Relaxed structures from a DFT study of Ni on Al's site in AlSb (F-43m)

They can include metastable forms and reference structures, such as a clean host or a free molecule. Learned potentials proposed many of the starting structures, and made any amorphous part.

A periodic cell (Al63NiSb64, charge +1), relaxed in r2SCAN+rVV10:
128
Lattice="-12.3163 0 12.3163 0 12.3163 12.3163 -12.3163 12.3163 0" pbc="T T T"
Ni -0.022 0.028 0.022
Al -3.075 6.137 3.075
Al -9.235 6.167 3.078
Al -6.149 9.222 3.083
Al -12.316 9.276 3.066
Al -15.368 12.315 3.054
Al -9.243 12.317 3.076
Al -12.302 15.355 3.055
Sb -4.615 4.603 4.615
Sb -7.694 7.693 4.626
Sb -10.771 10.785 4.631
Sb -13.844 13.846 4.618
Al -3.083 9.222 6.147
Al -6.16 0.018 6.161
Al -6.156 6.14 6.157
Al -12.314 6.164 6.158
Al -9.235 9.225 6.168
Al -15.393 9.254 6.165
Al -12.311 12.317 6.174
Al -6.16 12.297 6.158
Al -15.384 15.395 6.16
Al -9.235 15.399 6.171
Sb -7.699 4.605 7.699
Sb -10.78 7.69 7.707
Sb -4.625 7.694 7.693
Sb -13.849 10.778 7.713
Sb -7.705 10.777 7.705
Sb -16.923 13.857 7.703
Sb -10.775 13.863 7.709
Sb -13.848 16.944 7.701
Al -9.238 6.142 9.238
Al -15.399 6.159 9.238
Al -3.078 6.168 9.235
Al -12.317 9.229 9.248
Al -6.167 9.225 9.235
Al -18.475 9.259 9.246
Al -15.386 12.32 9.249
Al -9.245 12.314 9.246
Al -18.462 15.399 9.239
Al -12.312 15.405 9.244
Al -6.17 15.398 9.237
Al -9.266 0.022 9.266
Sb -10.778 4.6 10.779
Sb -13.854 7.683 10.781
Sb -7.706 7.69 10.779
Sb -16.923 10.78 10.788
Sb -10.782 10.772 10.784
Sb -4.628 10.786 10.769
Sb -20.003 13.858 10.785
Sb -13.85 13.868 10.783
Sb -7.709 13.861 10.776
Sb -16.929 16.946 10.782
Sb -10.778 16.953 10.779
Sb -13.858 20.037 10.781
Al -12.316 6.139 12.317
Al -18.476 6.166 12.314
Al -6.157 6.164 12.315
Al -15.387 9.23 12.317
Al -9.246 9.229 12.318
Al -21.588 9.294 12.33
Al -3.065 9.277 12.316
Al -18.461 12.32 12.325
Al -12.315 12.321 12.318
Al -6.171 12.316 12.311
Al -21.565 15.369 12.324
Al -15.389 15.406 12.32
Al -9.243 15.405 12.313
Al -3.051 15.353 12.304
Al -12.317 18.492 12.317
Sb -7.711 10.778 13.85
Sb -23.159 13.748 13.762
Sb -4.616 13.845 13.845
Sb -7.7 16.945 13.849
Sb -13.759 23.186 13.76
Sb -13.849 4.591 13.851
Sb -16.926 7.688 13.855
Sb -10.779 7.683 13.854
Sb -20.004 10.785 13.868
Sb -13.849 10.773 13.851
Sb -16.924 13.865 13.859
Sb -10.781 13.869 13.853
Sb -20.016 16.931 13.865
Sb -13.854 16.952 13.854
Sb -16.93 20.037 13.859
Sb -10.782 20.036 13.858
Al -12.315 9.229 15.387
Al -6.163 9.254 15.394
Al -15.388 12.314 15.387
Al -9.246 12.321 15.386
Al -18.464 15.399 15.397
Al -12.32 15.406 15.389
Al -6.159 15.395 15.384
Al -21.551 18.477 15.401
Al -15.391 18.491 15.391
Sb -13.854 7.688 16.926
Sb -16.929 10.777 16.928
Sb -10.785 10.78 16.922
Sb -20.012 13.871 16.939
Sb -13.858 13.863 16.923
Sb -7.702 13.857 16.923
Sb -23.085 16.924 16.93
Sb -10.783 16.946 16.929
Sb -16.934 16.952 16.935
Sb -20.017 20.029 16.941
Sb -13.86 20.036 16.931
Sb -16.929 23.103 16.931
Al -12.314 6.166 18.477
Al -9.244 9.259 18.476
Al -12.322 12.319 18.459
Al -15.396 15.397 18.463
Al -9.238 15.399 18.461
Al -18.474 18.489 18.476
Sb -13.866 10.785 20
Sb -16.94 13.871 20.01
Sb -10.784 13.858 20.002
Sb -13.865 16.93 20.016
Sb -20.017 16.958 20.02
Sb -16.939 20.029 20.02
Sb -23.1 20.052 20.032
Sb -20.029 23.109 20.031
Al -12.33 9.294 21.586
Al -15.391 12.317 21.556
Al -12.321 15.369 21.564
Al -21.561 18.501 21.561
Sb -16.928 16.921 23.088
Sb -20.032 20.052 23.101
Sb -13.761 13.747 23.156
Sb -23.205 23.233 23.203

A periodic cell (Al63NiSb64, charge -2, atomic moments summing to 0.8 μB), relaxed in r2SCAN+rVV10:
128
Lattice="-12.3163 0 12.3163 0 12.3163 12.3163 -12.3163 12.3163 0" pbc="T T T"
Al -6.173 9.243 3.07
Sb -4.61 4.615 4.614
Sb -7.695 7.686 4.62
Sb -10.775 10.772 4.591
Sb -13.846 13.854 4.583
Al -9.244 9.243 6.142
Al -12.314 12.314 6.127
Al -15.381 15.376 6.137
Al -6.151 6.151 6.162
Sb -7.699 4.612 7.702
Sb -10.773 7.691 7.69
Sb -4.611 7.692 7.704
Sb -13.854 10.778 7.683
Sb -7.692 10.769 7.692
Sb -16.941 13.859 7.688
Sb -10.777 13.851 7.684
Sb -13.856 16.928 7.687
Al -9.251 6.142 9.249
Al -12.322 9.231 9.228
Al -6.142 9.246 9.246
Al -15.405 12.309 9.228
Al -9.229 12.32 9.229
Al -12.309 15.396 9.231
Al -15.384 18.469 9.247
Al -18.495 15.372 9.25
Sb -10.783 4.589 10.781
Sb -13.857 7.688 10.775
Sb -7.692 7.692 10.77
Sb -16.95 10.78 10.778
Sb -10.772 10.771 10.768
Sb -4.59 10.776 10.775
Sb -20.054 13.85 10.785
Sb -13.859 13.852 10.769
Sb -7.683 13.852 10.775
Sb -16.944 16.926 10.774
Sb -10.778 16.943 10.779
Sb -13.858 20.028 10.771
Ni -12.289 0.065 12.286
Al -12.319 6.136 12.316
Al -15.406 9.23 12.311
Al -9.23 9.232 12.319
Al -18.508 12.313 12.32
Al -12.318 12.309 12.315
Al -6.126 12.317 12.314
Al -15.401 15.392 12.321
Al -9.231 15.395 12.31
Al -18.472 18.473 12.328
Al -12.314 18.5 12.317
Al -21.614 15.344 12.38
Al -15.334 21.605 12.36
Sb -13.717 23.207 13.721
Sb -23.188 13.761 13.805
Sb -4.581 13.855 13.847
Sb -20.029 16.929 13.846
Sb -16.917 20.027 13.841
Sb -13.853 4.594 13.853
Sb -16.943 7.692 13.86
Sb -10.779 7.691 13.853
Sb -20.042 10.771 13.858
Sb -13.864 10.77 13.86
Sb -7.684 10.779 13.851
Sb -16.948 13.85 13.856
Sb -10.772 13.85 13.857
Sb -13.853 16.941 13.851
Sb -7.687 16.928 13.858
Sb -10.768 20.026 13.863
Al -12.361 21.602 15.336
Al -15.326 24.581 15.327
Al -15.382 6.147 15.38
Al -12.313 9.232 15.403
Al -15.404 12.318 15.404
Al -9.229 12.309 15.402
Al -21.588 12.365 15.361
Al -24.574 15.37 15.359
Al -18.491 15.396 15.396
Al -12.322 15.392 15.398
Al -6.134 15.379 15.381
Al -21.548 18.474 15.403
Al -15.402 18.477 15.398
Al -9.243 18.469 15.389
Al -18.458 21.554 15.396
Sb -13.861 7.691 16.94
Sb -16.941 10.767 16.94
Sb -10.779 10.779 16.948
Sb -20.018 13.846 16.934
Sb -13.857 13.852 16.948
Sb -7.689 13.861 16.936
Sb -23.098 16.941 16.934
Sb -16.941 16.93 16.934
Sb -10.775 16.926 16.944
Sb -20.012 20.028 16.936
Sb -13.845 20.024 16.916
Sb -16.917 23.111 16.916
Al -15.384 9.245 18.487
Al -18.475 12.325 18.473
Al -12.319 12.314 18.505
Al -21.552 15.4 18.461
Al -15.401 15.399 18.486
Al -9.248 15.375 18.493
Al -24.62 18.477 18.477
Al -18.479 18.477 18.475
Al -12.331 18.473 18.471
Al -21.553 21.553 18.491
Al -15.399 21.552 18.457
Al -18.478 24.617 18.474
Sb -13.857 10.771 20.04
Sb -16.935 13.845 20.014
Sb -10.784 13.852 20.05
Sb -20.015 16.928 20.012
Sb -13.849 16.929 20.027
Sb -23.101 20.015 20.022
Sb -16.941 20.027 20.01
Sb -20.035 23.109 20.034
Al -18.462 15.4 21.548
Al -21.548 18.478 21.547
Al -15.407 18.473 21.545
Al -15.36 12.367 21.585
Al -12.38 15.345 21.609
Al -24.585 21.584 21.592
Al -18.493 21.553 21.553
Al -21.63 24.571 21.627
Sb -16.935 16.939 23.097
Sb -20.023 20.014 23.1
Sb -13.804 13.765 23.184
Sb -23.215 23.143 23.214
Al -15.358 15.37 24.574
Al -18.479 18.475 24.62
Al -21.594 21.583 24.586

A periodic cell (Al63NiSb64, atomic moments summing to 1.9 μB), relaxed in r2SCAN+rVV10:
128
Lattice="-12.3163 0 12.3163 0 12.3163 12.3163 -12.3163 12.3163 0" pbc="T T T"
Al -6.154 6.157 0.002
Al -6.162 3.086 3.083
Al -9.238 6.171 3.078
Al -3.081 6.154 3.085
Al -12.317 15.36 3.058
Sb -4.622 4.621 4.628
Sb -7.699 7.709 4.62
Sb -10.784 10.784 4.615
Sb -13.862 13.851 4.626
Al -6.157 0.002 6.159
Al -9.234 3.086 6.155
Al -3.08 3.083 6.165
Al -12.317 6.159 6.161
Al -6.157 6.17 6.159
Al -15.398 9.237 6.162
Al -9.241 9.247 6.156
Al -12.322 12.314 6.166
Al -6.159 12.319 6.159
Al -9.245 15.389 6.159
Al -12.314 18.472 6.159
Sb -7.69 4.622 7.695
Sb -10.776 7.7 7.697
Sb -4.615 7.707 7.701
Sb -13.858 10.772 7.706
Sb -7.7 10.784 7.7
Sb -16.933 13.854 7.701
Sb -10.783 13.855 7.708
Sb -13.854 16.938 7.703
Al -6.155 3.082 9.237
Al -9.234 6.157 9.233
Al -3.076 6.167 9.24
Al -18.471 9.235 9.237
Al -12.319 9.23 9.242
Al -6.156 9.245 9.239
Al -15.394 12.316 9.243
Al -9.242 12.316 9.246
Al -12.317 15.4 9.246
Al -6.158 15.39 9.243
Sb -10.772 4.607 10.77
Sb -13.854 7.683 10.781
Sb -7.694 7.696 10.774
Sb -16.93 10.771 10.778
Sb -10.778 10.768 10.781
Sb -4.615 10.782 10.78
Sb -20.009 13.849 10.772
Sb -13.853 13.854 10.784
Sb -7.705 13.859 10.784
Sb -16.931 16.938 10.778
Sb -10.779 16.946 10.78
Sb -13.855 20.03 10.776
Al -12.315 6.138 12.316
Al -6.159 6.156 12.316
Al -15.393 9.229 12.317
Al -9.238 9.228 12.318
Al -18.469 12.314 12.315
Al -12.314 12.312 12.32
Al -6.165 12.313 12.319
Al -21.576 15.36 12.315
Al -15.39 15.4 12.319
Al -9.243 15.404 12.319
Al -3.058 15.36 12.317
Al -12.317 18.489 12.316
Al -15.377 21.578 12.326
Ni -12.318 24.615 12.316
Sb -23.175 13.774 13.773
Sb -20.025 16.919 13.848
Sb -13.787 23.166 13.787
Sb -13.86 4.606 13.861
Sb -16.935 7.696 13.861
Sb -10.778 7.684 13.853
Sb -20.019 10.784 13.853
Sb -13.853 10.767 13.856
Sb -7.703 10.769 13.857
Sb -16.926 13.854 13.854
Sb -10.778 13.859 13.857
Sb -4.629 13.852 13.861
Sb -13.854 16.946 13.855
Sb -7.7 16.941 13.857
Sb -16.931 20.023 13.856
Sb -10.778 20.029 13.855
Al -18.476 9.245 15.394
Al -12.313 9.228 15.394
Al -21.582 12.326 15.37
Al -15.389 12.314 15.394
Al -9.238 12.316 15.393
Al -3.061 12.313 15.375
Al -18.476 15.39 15.389
Al -12.315 15.404 15.392
Al -21.555 18.463 15.393
Al -15.398 18.479 15.397
Al -18.475 21.554 15.399
Al -12.328 21.578 15.377
Sb -13.855 7.696 16.939
Sb -16.933 10.782 16.937
Sb -10.773 10.77 16.929
Sb -20.025 13.856 16.926
Sb -13.851 13.86 16.928
Sb -7.698 13.855 16.934
Sb -23.099 16.918 16.924
Sb -16.936 16.927 16.933
Sb -10.776 16.943 16.934
Sb -20.014 20.004 16.933
Sb -13.858 20.023 16.932
Sb -16.925 23.094 16.928
Al -15.392 9.243 18.478
Al -12.313 12.313 18.466
Al -15.392 15.392 18.475
Al -18.475 18.465 18.473
Al -21.548 21.553 18.473
Sb -13.85 10.782 20.017
Sb -16.925 13.855 20.024
Sb -10.773 13.852 20.004
Sb -20.014 16.926 20.014
Sb -13.85 16.921 20.024
Sb -23.088 20.022 20.019
Sb -16.935 20.003 20.014
Sb -20.018 23.093 20.023
Al -15.369 12.324 21.579
Al -9.258 12.312 21.57
Al -12.316 15.361 21.574
Al -21.55 18.476 21.553
Al -15.394 18.464 21.555
Al -24.62 21.578 21.571
Sb -16.923 16.919 23.1
Sb -20.017 20.021 23.094
Sb -13.775 13.775 23.173
Sb -23.162 23.167 23.163
Al -21.572 21.578 24.623

A periodic cell (Al26NiSb27, charge -1, atomic moments summing to 1.5 μB), relaxed in r2SCAN+rVV10:
54
Lattice="9.2372 0 -9.2372 0 9.2372 -9.2372 9.2372 9.2372 0" pbc="T T T"
Al 12.295 12.276 -18.43
Al 15.421 15.428 -18.446
Sb 10.757 10.686 -16.952
Sb 17.016 17.025 -17.043
Sb 13.86 13.857 -16.945
Al 12.314 9.257 -15.393
Al 9.282 12.277 -15.417
Al 15.387 12.316 -15.387
Al 12.318 15.38 -15.393
Al 18.436 15.435 -15.431
Al 15.424 18.46 -15.427
Sb 10.767 7.697 -13.865
Sb 7.697 10.782 -13.865
Sb 10.764 13.856 -13.852
Sb 16.945 13.852 -13.855
Sb 13.855 16.935 -13.854
Sb 13.856 10.763 -13.85
Al 12.296 6.158 -12.304
Al 9.234 9.237 -12.319
Al 15.398 9.253 -12.311
Al 12.322 12.32 -12.321
Al 18.439 12.264 -12.286
Al 9.268 15.428 -12.291
Al 15.393 15.38 -12.316
Al 12.284 18.462 -12.286
Sb 10.772 4.58 -10.771
Sb 7.699 7.688 -10.773
Sb 13.855 7.694 -10.776
Sb 4.612 10.78 -10.774
Sb 10.773 10.785 -10.774
Sb 7.691 13.874 -10.784
Sb 13.857 13.852 -10.762
Sb 16.979 10.648 -10.736
Sb 10.671 17.024 -10.696
Al 15.428 12.262 -9.273
Al 12.28 15.437 -9.271
Ni 9.262 0.076 -9.214
Al 9.238 6.133 -9.237
Al 6.156 9.236 -9.235
Al 12.32 9.239 -9.235
Al 9.237 12.338 -9.237
Sb 7.704 4.582 -7.703
Sb 4.61 7.697 -7.699
Sb 10.775 7.687 -7.701
Sb 7.7 10.785 -7.698
Sb 13.858 10.785 -7.692
Sb 10.78 13.878 -7.693
Al 3.078 3.093 -6.156
Al 6.171 6.156 -6.175
Al 9.238 9.234 -6.155
Sb 4.62 4.638 -4.615
Sb 7.696 7.693 -4.614
Sb 10.779 10.781 -4.617
Al 6.159 3.083 -3.078

A periodic cell (Al26NiSb27, charge +1), relaxed in HSE06:
54
Lattice="9.2372 0 -9.2372 0 9.2372 -9.2372 9.2372 9.2372 0" pbc="T T T"
Sb 17.031 17.097 -17.039
Sb 10.785 10.546 -16.916
Sb 13.866 13.87 -16.942
Al 9.259 6.235 -15.416
Al 9.274 12.26 -15.403
Sb 13.857 10.837 -13.854
Sb 16.945 13.868 -13.862
Sb 13.857 16.923 -13.853
Sb 10.797 7.694 -13.819
Sb 7.717 10.779 -13.825
Sb 10.772 13.872 -13.842
Al 6.169 6.16 -12.303
Al 9.248 9.229 -12.291
Al 12.303 12.338 -12.299
Sb 10.758 4.545 -10.755
Sb 7.713 7.682 -10.763
Sb 13.812 7.684 -10.797
Sb 16.919 10.523 -10.801
Sb 4.648 10.776 -10.755
Sb 10.769 10.794 -10.768
Sb 7.7 13.889 -10.775
Sb 13.851 13.866 -10.764
Sb 10.668 17.097 -10.683
Al 15.416 6.231 -9.258
Ni 9.238 0.162 -9.237
Al 9.238 6.123 -9.235
Al 3.054 6.237 -9.208
Al 6.185 9.228 -9.226
Al 12.289 9.225 -9.249
Al 3.065 12.258 -9.207
Al 9.234 12.343 -9.239
Al 15.416 12.251 -9.247
Sb 7.722 4.545 -7.712
Sb 4.657 7.694 -7.677
Sb 10.765 7.68 -7.707
Sb 7.705 10.794 -7.704
Sb 13.822 10.77 -7.712
Sb 10.771 13.886 -7.701
Al 6.161 0.079 -6.155
Al 3.069 3.105 -6.166
Al 6.175 6.103 -6.179
Al 12.31 6.158 -6.165
Al 9.224 9.225 -6.183
Al 6.174 12.338 -6.172
Al 3.152 9.214 -6.085
Sb 7.677 7.685 -4.659
Sb 10.762 10.771 -4.651
Sb 4.619 4.606 -4.619
Al 6.075 9.194 -3.162
Al 3.08 0.079 -3.076
Al 6.168 3.103 -3.068
Al 3.056 6.102 -3.063
Al 9.222 6.229 -3.062
Al 9.221 12.254 -3.064

A periodic cell (Al26NiSb27, net moment 3 μB), relaxed in HSE06:
54
Lattice="9.2372 0 -9.2372 0 9.2372 -9.2372 9.2372 9.2372 0" pbc="T T T"
Al 12.281 12.289 -18.457
Sb 10.678 10.678 -17.035
Sb 13.847 13.844 -16.939
Sb 16.925 16.973 -16.927
Al 9.234 6.179 -15.39
Al 12.284 9.282 -15.426
Al 9.258 12.287 -15.43
Al 15.389 12.316 -15.391
Sb 10.789 7.71 -13.86
Sb 13.854 10.773 -13.857
Sb 10.773 13.844 -13.863
Sb 13.855 16.912 -13.857
Sb 7.707 10.792 -13.846
Sb 16.937 13.845 -13.848
Al 9.227 3.056 -12.284
Al 6.168 6.152 -12.306
Al 12.317 6.169 -12.313
Al 9.243 9.236 -12.315
Al 15.421 9.28 -12.29
Al 12.32 12.315 -12.322
Sb 10.78 4.615 -10.776
Sb 7.703 7.7 -10.771
Sb 13.863 7.711 -10.784
Sb 4.629 10.79 -10.765
Sb 10.776 10.783 -10.776
Sb 13.863 13.844 -10.774
Sb 7.704 13.876 -10.772
Sb 10.785 16.974 -10.784
Sb 17.025 10.687 -10.686
Al 6.191 3.056 -9.244
Al 9.237 6.149 -9.235
Al 3.084 6.179 -9.237
Al 15.392 6.176 -9.231
Al 6.159 9.234 -9.23
Al 12.316 9.236 -9.242
Al 9.238 12.325 -9.235
Ni 9.23 18.355 -9.243
Sb 7.697 4.613 -7.69
Sb 4.614 7.711 -7.683
Sb 10.774 7.7 -7.702
Sb 7.698 10.783 -7.697
Sb 13.847 10.789 -7.703
Sb 10.774 13.875 -7.699
Al 3.076 3.099 -6.158
Al 12.306 6.148 -6.168
Al 6.163 6.171 -6.155
Al 9.232 9.234 -6.159
Al 6.143 0.043 -6.138
Sb 4.621 4.63 -4.617
Sb 7.69 7.711 -4.609
Sb 10.769 10.787 -4.627
Al 3.098 0.043 -3.094
Al 6.163 3.099 -3.072
Al 9.247 6.176 -3.082

A periodic cell (Al26NiSb27, charge -1, net moment 2 μB), relaxed in HSE06:
54
Lattice="9.2372 0 -9.2372 0 9.2372 -9.2372 9.2372 9.2372 0" pbc="T T T"
Al 12.306 12.284 -18.431
Al 15.421 15.432 -18.448
Sb 17.013 17.016 -17.022
Sb 10.78 10.704 -16.929
Sb 13.862 13.868 -16.94
Al 12.333 9.247 -15.378
Al 9.281 12.285 -15.403
Al 15.395 12.329 -15.392
Al 12.322 15.392 -15.39
Al 18.445 15.435 -15.424
Al 15.428 18.458 -15.426
Sb 10.781 7.69 -13.853
Sb 7.7 10.778 -13.857
Sb 13.857 10.79 -13.854
Sb 16.942 13.867 -13.858
Sb 13.857 16.946 -13.855
Sb 10.772 13.868 -13.849
Al 12.301 6.138 -12.303
Al 9.241 9.232 -12.318
Al 15.379 9.244 -12.332
Al 6.165 12.317 -12.308
Al 12.319 12.329 -12.316
Al 18.432 12.276 -12.302
Al 9.265 15.431 -12.291
Al 15.392 15.392 -12.319
Al 12.285 18.457 -12.285
Sb 10.769 4.577 -10.771
Sb 7.703 7.692 -10.772
Sb 13.85 7.69 -10.783
Sb 16.94 10.684 -10.773
Sb 4.615 10.777 -10.774
Sb 10.775 10.784 -10.775
Sb 7.697 13.876 -10.778
Sb 13.854 13.866 -10.768
Sb 10.691 17.015 -10.698
Al 15.411 12.276 -9.277
Al 12.287 15.434 -9.264
Ni 9.247 0.11 -9.229
Al 9.238 6.131 -9.235
Al 6.156 9.232 -9.233
Al 12.318 9.233 -9.239
Al 9.238 12.333 -9.236
Sb 7.703 4.578 -7.703
Sb 4.621 7.689 -7.691
Sb 10.773 7.692 -7.7
Sb 7.698 10.783 -7.699
Sb 13.858 10.777 -7.697
Sb 10.778 13.878 -7.695
Al 6.171 6.138 -6.171
Al 9.234 9.233 -6.155
Al 12.309 12.318 -6.164
Sb 4.618 4.615 -4.618
Sb 7.691 7.69 -4.623
Sb 10.776 10.777 -4.616

A periodic cell (Al26NiSb27, charge -2, net moment 1 μB), relaxed in HSE06:
54
Lattice="9.2372 0 -9.2372 0 9.2372 -9.2372 9.2372 9.2372 0" pbc="T T T"
Al 12.274 12.281 -18.412
Al 15.43 15.418 -18.41
Sb 10.698 10.695 -17.006
Sb 17.024 16.997 -17.017
Sb 13.846 13.853 -16.938
Al 12.273 9.29 -15.426
Al 9.295 12.28 -15.427
Al 15.376 12.319 -15.377
Al 12.321 15.385 -15.383
Al 18.415 15.418 -15.423
Al 15.439 18.415 -15.434
Sb 10.775 7.689 -13.873
Sb 7.693 10.781 -13.876
Sb 13.85 10.754 -13.853
Sb 10.768 13.853 -13.854
Sb 13.85 16.947 -13.851
Sb 16.934 13.856 -13.848
Al 12.31 6.166 -12.301
Al 9.236 9.234 -12.334
Al 15.426 9.292 -12.274
Al 6.16 12.303 -12.305
Al 12.326 12.316 -12.325
Al 18.414 12.289 -12.278
Al 9.294 15.418 -12.272
Al 15.384 15.391 -12.32
Al 12.268 18.419 -12.265
Sb 10.774 4.603 -10.771
Sb 7.696 7.702 -10.772
Sb 13.879 7.691 -10.768
Sb 4.592 10.778 -10.77
Sb 10.776 10.774 -10.773
Sb 7.691 13.867 -10.774
Sb 13.854 13.858 -10.77
Sb 17.002 10.708 -10.706
Sb 10.685 17.001 -10.68
Al 15.426 12.286 -9.292
Al 12.276 15.418 -9.286
Ni 9.225 0.034 -9.236
Al 9.231 6.141 -9.228
Al 6.134 9.232 -9.227
Al 12.337 9.236 -9.232
Al 9.236 12.327 -9.229
Sb 7.691 4.596 -7.688
Sb 4.588 7.691 -7.689
Sb 10.776 7.701 -7.694
Sb 7.691 10.776 -7.689
Sb 13.882 10.78 -7.689
Sb 10.78 13.867 -7.682
Al 6.166 6.17 -6.158
Al 12.313 12.302 -6.153
Al 9.232 9.233 -6.132
Sb 4.62 4.621 -4.614
Sb 7.696 7.694 -4.583
Sb 10.773 10.78 -4.589

A periodic cell (Al26NiSb27, charge -3), relaxed in HSE06:
54
Lattice="9.2372 0 -9.2372 0 9.2372 -9.2372 9.2372 9.2372 0" pbc="T T T"
Al 12.263 12.257 -18.397
Al 15.455 15.461 -18.369
Sb 10.632 10.642 -17.082
Sb 17.049 17.081 -17.026
Sb 13.851 13.849 -16.949
Al 12.254 9.326 -15.459
Al 9.319 12.257 -15.449
Al 15.376 12.323 -15.368
Al 12.326 15.37 -15.385
Al 18.389 15.454 -15.437
Al 15.436 18.414 -15.421
Sb 10.776 7.709 -13.883
Sb 7.692 10.798 -13.867
Sb 10.762 13.85 -13.859
Sb 13.861 10.741 -13.849
Sb 16.958 13.845 -13.839
Sb 13.862 16.93 -13.85
Al 12.316 6.2 -12.295
Al 9.239 9.245 -12.334
Al 6.184 12.347 -12.292
Al 12.343 12.324 -12.335
Al 15.396 15.368 -12.316
Al 9.343 15.463 -12.252
Al 12.292 18.413 -12.275
Al 15.475 9.336 -12.233
Al 18.411 12.259 -12.247
Sb 10.792 4.606 -10.777
Sb 7.701 7.7 -10.773
Sb 13.899 7.715 -10.757
Sb 4.61 10.798 -10.783
Sb 10.783 10.789 -10.773
Sb 13.873 13.845 -10.753
Sb 7.713 13.92 -10.76
Sb 10.688 17.081 -10.659
Sb 17.097 10.65 -10.611
Al 15.462 12.261 -9.296
Al 12.277 15.452 -9.32
Al 9.242 6.134 -9.231
Al 6.142 9.245 -9.234
Al 12.344 9.249 -9.226
Al 9.244 12.351 -9.23
Ni 9.247 18.435 -9.227
Sb 7.698 4.606 -7.68
Sb 4.596 7.708 -7.697
Sb 10.782 7.702 -7.69
Sb 7.703 10.789 -7.689
Sb 13.879 10.798 -7.676
Sb 10.779 13.911 -7.694
Al 3.074 3.107 -6.16
Al 6.181 6.199 -6.155
Al 9.248 9.248 -6.127
Sb 4.628 4.652 -4.607
Sb 7.716 7.715 -4.57
Sb 10.796 10.797 -4.591

A periodic cell (Al26NiSb27, charge +1, net moment 2 μB), relaxed in HSE06:
54
Lattice="9.2372 0 -9.2372 0 9.2372 -9.2372 9.2372 9.2372 0" pbc="T T T"
Sb 10.686 10.661 -17.024
Sb 13.833 13.839 -16.932
Sb 16.913 16.934 -16.916
Al 9.242 6.18 -15.379
Al 12.292 9.282 -15.42
Al 9.26 12.295 -15.435
Al 15.391 12.326 -15.391
Sb 10.79 7.705 -13.852
Sb 13.852 10.777 -13.858
Sb 10.78 13.839 -13.877
Sb 13.856 16.93 -13.855
Sb 7.713 10.788 -13.841
Sb 16.934 13.841 -13.837
Al 9.225 3.064 -12.278
Al 6.168 6.174 -12.305
Al 12.32 6.165 -12.316
Al 9.244 9.238 -12.311
Al 15.411 9.28 -12.3
Al 12.321 12.327 -12.319
Sb 10.778 4.61 -10.774
Sb 7.703 7.701 -10.769
Sb 13.855 7.704 -10.785
Sb 4.633 10.788 -10.763
Sb 10.78 10.781 -10.778
Sb 13.875 13.842 -10.776
Sb 7.71 13.875 -10.765
Sb 10.793 16.935 -10.797
Sb 17.014 10.667 -10.696
Al 6.195 3.064 -9.245
Al 12.277 3.058 -9.219
Al 3.092 6.181 -9.228
Al 9.237 6.159 -9.237
Al 15.38 6.174 -9.238
Al 6.161 9.239 -9.23
Al 12.315 9.239 -9.243
Al 9.238 12.322 -9.236
Ni 9.228 18.349 -9.244
Sb 7.701 4.611 -7.695
Sb 4.624 7.704 -7.684
Sb 10.771 7.703 -7.703
Sb 7.696 10.781 -7.694
Sb 13.844 10.786 -7.707
Sb 10.767 13.872 -7.705
Al 3.07 3.109 -6.165
Al 6.159 6.164 -6.152
Al 12.307 6.173 -6.167
Al 9.23 9.239 -6.16
Al 6.155 0.072 -6.149
Sb 4.62 4.611 -4.616
Sb 7.689 7.704 -4.617
Sb 10.765 10.787 -4.629
Al 3.087 0.072 -3.083
Al 6.172 3.109 -3.067
Al 9.24 6.173 -3.096

A periodic cell (Al26NiSb27, net moment 1 μB), relaxed in HSE06:
54
Lattice="9.2372 0 -9.2372 0 9.2372 -9.2372 9.2372 9.2372 0" pbc="T T T"
Al 12.301 12.295 -18.419
Sb 17.025 16.972 -17.026
Sb 10.783 10.696 -16.914
Sb 13.858 13.873 -16.93
Al 9.234 6.186 -15.411
Al 12.333 9.244 -15.368
Al 9.285 12.297 -15.398
Al 15.389 12.329 -15.389
Sb 7.714 10.772 -13.853
Sb 16.931 13.871 -13.856
Sb 13.853 16.959 -13.85
Sb 10.787 7.684 -13.843
Sb 13.853 10.787 -13.849
Sb 10.774 13.874 -13.844
Al 12.299 6.127 -12.299
Al 6.153 6.175 -12.311
Al 9.245 9.228 -12.309
Al 15.372 9.241 -12.333
Al 6.155 12.301 -12.31
Al 12.314 12.33 -12.312
Al 18.421 12.294 -12.297
Sb 10.764 4.57 -10.762
Sb 7.702 7.695 -10.762
Sb 13.845 7.683 -10.787
Sb 16.928 10.679 -10.778
Sb 4.609 10.772 -10.753
Sb 10.777 10.779 -10.772
Sb 7.688 13.849 -10.778
Sb 13.848 13.871 -10.769
Sb 10.676 16.971 -10.68
Al 15.409 12.292 -9.278
Ni 9.241 0.127 -9.226
Al 9.234 6.133 -9.233
Al 3.051 6.185 -9.228
Al 15.413 6.184 -9.233
Al 6.154 9.228 -9.221
Al 12.313 9.225 -9.242
Al 9.233 12.32 -9.233
Sb 7.706 4.572 -7.701
Sb 4.621 7.685 -7.678
Sb 10.764 7.693 -7.7
Sb 7.692 10.779 -7.69
Sb 13.857 10.771 -7.712
Sb 10.778 13.846 -7.685
Al 6.202 0.023 -6.198
Al 6.165 6.125 -6.166
Al 12.316 6.175 -6.151
Al 9.223 9.226 -6.152
Al 12.314 12.302 -6.153
Sb 4.615 4.598 -4.611
Sb 7.679 7.681 -4.622
Sb 10.754 10.773 -4.61
Al 9.235 6.183 -3.055
Al 3.028 0.023 -3.028
